Relaxed structures: In2Te

Biaxial strain was applied to In2Te in the (001) plane. Positive strain is tensile. The atoms and the rest of the lattice relaxed, so that the only stress is the imposed one.

In2Te (C2/m), relaxed in SOGGA (VASP):
{"group": "C2/m", "cell": {"a": 12.893, "b": 4.297, "c": 6.192, "beta": 90.99}, "sites": [["In", "4i", 0.0138, 0, 0.7484], ["In", "4i", 0.1534, 0.5, 0.2399], ["Te", "4i", 0.1781, 0.5, 0.7445]]}

In2Te (C2/m), -1.5% biaxial strain in the (001) plane, relaxed in PBEsol (our DFT code):
{"group": "C2/m", "cell": {"a": 12.755, "b": 4.282, "c": 6.357, "beta": 94.33}, "sites": [["In", "4i", 0.0089, 0, 0.7395], ["In", "4i", 0.1555, 0.5, 0.2012], ["Te", "4i", 0.1757, 0.5, 0.7249]]}

In2Te (C2/m), -1.5% biaxial strain in the (001) plane, relaxed in SOGGA (VASP):
{"group": "C2/m", "cell": {"a": 12.731, "b": 4.23, "c": 6.32, "beta": 96.42}, "sites": [["In", "4i", 0.0131, 0, 0.7379], ["In", "4i", 0.1475, 0.5, 0.1781], ["Te", "4i", 0.1833, 0.5, 0.7147]]}

In2Te (C2/m), -1.5% biaxial strain in the (001) plane, relaxed in r2SCAN (our DFT code) (doubtful):
{"group": "C2/m", "cell": {"a": 12.944, "b": 4.328, "c": 6.436, "beta": 92.21}, "sites": [["In", "4i", 0.0089, 0, 0.7416], ["In", "4i", 0.1594, 0.5, 0.2231], ["Te", "4i", 0.1735, 0.5, 0.7401]]}

In2Te (C2/m), -1.5% biaxial strain in the (001) plane, relaxed in HSE06 (our DFT code) (doubtful):
{"group": "C2/m", "cell": {"a": 13.016, "b": 4.338, "c": 6.418, "beta": 92.05}, "sites": [["In", "4i", 0.0128, 0, 0.7439], ["In", "4i", 0.1591, 0.5, 0.2284], ["Te", "4i", 0.1742, 0.5, 0.7422]]}

In2Te (C2/m), -1.5% biaxial strain in the (001) plane, relaxed in LDA (CP2K) (doubtful):
{"group": "C2/m", "cell": {"a": 12.677, "b": 4.244, "c": 6.245, "beta": 91.61}, "sites": [["In", "4i", 0.0074, 0, 0.7467], ["In", "4i", 0.1582, 0.5, 0.2348], ["Te", "4i", 0.1734, 0.5, 0.7421]]}

In2Te (C2/m), -3% biaxial strain in the (001) plane, relaxed in PBEsol (our DFT code):
{"group": "C2/m", "cell": {"a": 12.567, "b": 4.217, "c": 6.473, "beta": 95.88}, "sites": [["In", "4i", 0.011, 0, 0.7313], ["In", "4i", 0.1472, 0.5, 0.1658], ["Te", "4i", 0.1836, 0.5, 0.7148]]}

In2Te (C2/m), -3% biaxial strain in the (001) plane, relaxed in SOGGA (VASP):
{"group": "C2/m", "cell": {"a": 12.543, "b": 4.166, "c": 6.418, "beta": 97.37}, "sites": [["In", "4i", 0.0123, 0, 0.732], ["In", "4i", 0.1434, 0.5, 0.154], ["Te", "4i", 0.187, 0.5, 0.7084]]}

In2Te (C2/m), -3% biaxial strain in the (001) plane, relaxed in r2SCAN (our DFT code) (doubtful):
{"group": "C2/m", "cell": {"a": 12.749, "b": 4.262, "c": 6.685, "beta": 94.04}, "sites": [["In", "4i", 0.0088, 0, 0.7233], ["In", "4i", 0.1503, 0.5, 0.1723], ["Te", "4i", 0.1803, 0.5, 0.7312]]}

In2Te (C2/m), -3% biaxial strain in the (001) plane, relaxed in HSE06 (our DFT code) (doubtful):
{"group": "C2/m", "cell": {"a": 12.832, "b": 4.272, "c": 6.579, "beta": 95.46}, "sites": [["In", "4i", 0.0097, 0, 0.7298], ["In", "4i", 0.152, 0.5, 0.1771], ["Te", "4i", 0.1793, 0.5, 0.726]]}

In2Te (C2/m), -3% biaxial strain in the (001) plane, relaxed in LDA (CP2K) (doubtful):
{"group": "C2/m", "cell": {"a": 12.498, "b": 4.18, "c": 6.388, "beta": 95.24}, "sites": [["In", "4i", 0.0084, 0, 0.7333], ["In", "4i", 0.1506, 0.5, 0.1802], ["Te", "4i", 0.1798, 0.5, 0.72]]}

In2Te (C2/m), -4.5% biaxial strain in the (001) plane, relaxed in PBEsol (our DFT code):
{"group": "C2/m", "cell": {"a": 12.368, "b": 4.152, "c": 6.754, "beta": 94.67}, "sites": [["In", "4i", 0.0179, 0, 0.7172], ["In", "4i", 0.1334, 0.5, 0.1294], ["Te", "4i", 0.1976, 0.5, 0.7175]]}

In2Te (C2/m), -4.5% biaxial strain in the (001) plane, relaxed in SOGGA (VASP):
{"group": "C2/m", "cell": {"a": 12.34, "b": 4.101, "c": 6.614, "beta": 96.03}, "sites": [["In", "4i", 0.0162, 0, 0.7217], ["In", "4i", 0.1348, 0.5, 0.1286], ["Te", "4i", 0.1964, 0.5, 0.7096]]}

In2Te (C2/m), -4.5% biaxial strain in the (001) plane, relaxed in r2SCAN (our DFT code) (doubtful):
{"group": "C2/m", "cell": {"a": 12.549, "b": 4.196, "c": 7.042, "beta": 92.52}, "sites": [["In", "4i", 0.0159, 0, 0.7076], ["In", "4i", 0.1362, 0.5, 0.1394], ["Te", "4i", 0.1928, 0.5, 0.7368]]}

In2Te (C2/m), -4.5% biaxial strain in the (001) plane, relaxed in HSE06 (our DFT code) (doubtful):
{"group": "C2/m", "cell": {"a": 12.628, "b": 4.206, "c": 7.063, "beta": 93.95}, "sites": [["In", "4i", 0.0223, 0, 0.7084], ["In", "4i", 0.1299, 0.5, 0.1253], ["Te", "4i", 0.1988, 0.5, 0.7346]]}

In2Te (C2/m), -4.5% biaxial strain in the (001) plane, relaxed in LDA (CP2K) (doubtful):
{"group": "C2/m", "cell": {"a": 12.303, "b": 4.115, "c": 6.681, "beta": 94.31}, "sites": [["In", "4i", 0.017, 0, 0.717], ["In", "4i", 0.1344, 0.5, 0.1354], ["Te", "4i", 0.1957, 0.5, 0.7192]]}

In2Te (C2/m), -4.5% biaxial strain in the (001) plane, other dimensions held, relaxed in PBEsol (our DFT code):
{"group": "C2/m", "cell": {"a": 12.361, "b": 4.152, "c": 6.279, "beta": 90.72}, "sites": [["In", "4i", 0.0184, 0, 0.7333], ["In", "4i", 0.1425, 0.5, 0.1709], ["Te", "4i", 0.1908, 0.5, 0.7135]]}

In2Te (C2/m), -4.5% biaxial strain in the (001) plane, other dimensions held, relaxed in SOGGA (VASP):
{"group": "C2/m", "cell": {"a": 12.322, "b": 4.101, "c": 6.19, "beta": 90.74}, "sites": [["In", "4i", 0.0228, 0, 0.7331], ["In", "4i", 0.1375, 0.5, 0.1643], ["Te", "4i", 0.1961, 0.5, 0.7097]]}

In2Te (C2/m), -4.5% biaxial strain in the (001) plane, other dimensions held, relaxed in r2SCAN (our DFT code) (doubtful):
{"group": "C2/m", "cell": {"a": 12.556, "b": 4.196, "c": 6.389, "beta": 90.08}, "sites": [["In", "4i", 0.0118, 0, 0.7337], ["In", "4i", 0.1508, 0.5, 0.1916], ["Te", "4i", 0.182, 0.5, 0.7289]]}

In2Te (C2/m), -4.5% biaxial strain in the (001) plane, other dimensions held, relaxed in HSE06 (our DFT code) (doubtful):
{"group": "C2/m", "cell": {"a": 12.626, "b": 4.206, "c": 6.398, "beta": 90.31}, "sites": [["In", "4i", 0.0161, 0, 0.7338], ["In", "4i", 0.1481, 0.5, 0.187], ["Te", "4i", 0.1851, 0.5, 0.7265]]}

In2Te (C2/m), -4.5% biaxial strain in the (001) plane, other dimensions held, relaxed in LDA (CP2K) (doubtful):
{"group": "C2/m", "cell": {"a": 12.299, "b": 4.115, "c": 6.211, "beta": 90.1}, "sites": [["In", "4i", 0.0133, 0, 0.7375], ["In", "4i", 0.1481, 0.5, 0.1906], ["Te", "4i", 0.1841, 0.5, 0.7216]]}
